Relaxed structures: Sc4ZrZn

In Sc4ZrZn, a fraction x of the Zn atoms was replaced by Hg. Every composition used one cell of 12 atoms with 2 of these sites, and the atoms and the lattice relaxed.

Sc8Zr2ZnHg (I4/mmm), relaxed in PBEsol (our DFT code):
{"group": "I4/mmm", "cell": {"a": 4.502, "c": 26.051}, "sites": [["Hg", "2b", 0, 0, 0.5], ["Sc", "4e", 0, 0, 0.1652], ["Sc", "4e", 0, 0, 0.3341], ["Sc", "8g", 0, 0.5, 0.0732], ["Zn", "2a", 0, 0, 0], ["Zr", "4d", 0, 0.5, 0.25]]}

Sc8Zr2ZnHg (I4/mmm), relaxed in BEEF-vdW (VASP):
{"group": "I4/mmm", "cell": {"a": 4.562, "c": 26.513}, "sites": [["Hg", "2b", 0, 0, 0.5], ["Sc", "4e", 0, 0, 0.1654], ["Sc", "4e", 0, 0, 0.3342], ["Sc", "8g", 0, 0.5, 0.075], ["Zn", "2a", 0, 0, 0], ["Zr", "4d", 0, 0.5, 0.25]]}

Sc8Zr2ZnHg (I4/mmm), relaxed in r2SCAN+SOC (our DFT code):
{"group": "I4/mmm", "cell": {"a": 4.583, "c": 26.299}, "sites": [["Hg", "2b", 0, 0, 0.5], ["Sc", "4e", 0, 0, 0.1647], ["Sc", "4e", 0, 0, 0.3346], ["Sc", "8g", 0, 0.5, 0.071], ["Zn", "2a", 0, 0, 0], ["Zr", "4d", 0, 0.5, 0.25]]}

Sc8Zr2ZnHg (I4/mmm), relaxed in HSE06 (our DFT code):
{"group": "I4/mmm", "cell": {"a": 4.638, "c": 26.098}, "sites": [["Hg", "2b", 0, 0, 0.5], ["Sc", "4e", 0, 0, 0.1658], ["Sc", "4e", 0, 0, 0.3337], ["Sc", "8g", 0, 0.5, 0.0703], ["Zn", "2a", 0, 0, 0], ["Zr", "4d", 0, 0.5, 0.25]]}

Sc4ZrHg (P4/mmm), relaxed in r2SCAN (our DFT code):
{"group": "P4/mmm", "cell": {"a": 3.245, "c": 13.367}, "sites": [["Hg", "1d", 0.5, 0.5, 0.5], ["Sc", "2g", 0, 0, 0.3505], ["Sc", "2h", 0.5, 0.5, 0.1677], ["Zr", "1a", 0, 0, 0]]}

Sc4ZrHg (P4/mmm), relaxed in PBEsol (our DFT code):
{"group": "P4/mmm", "cell": {"a": 3.199, "c": 13.149}, "sites": [["Hg", "1d", 0.5, 0.5, 0.5], ["Sc", "2g", 0, 0, 0.348], ["Sc", "2h", 0.5, 0.5, 0.1668], ["Zr", "1a", 0, 0, 0]]}
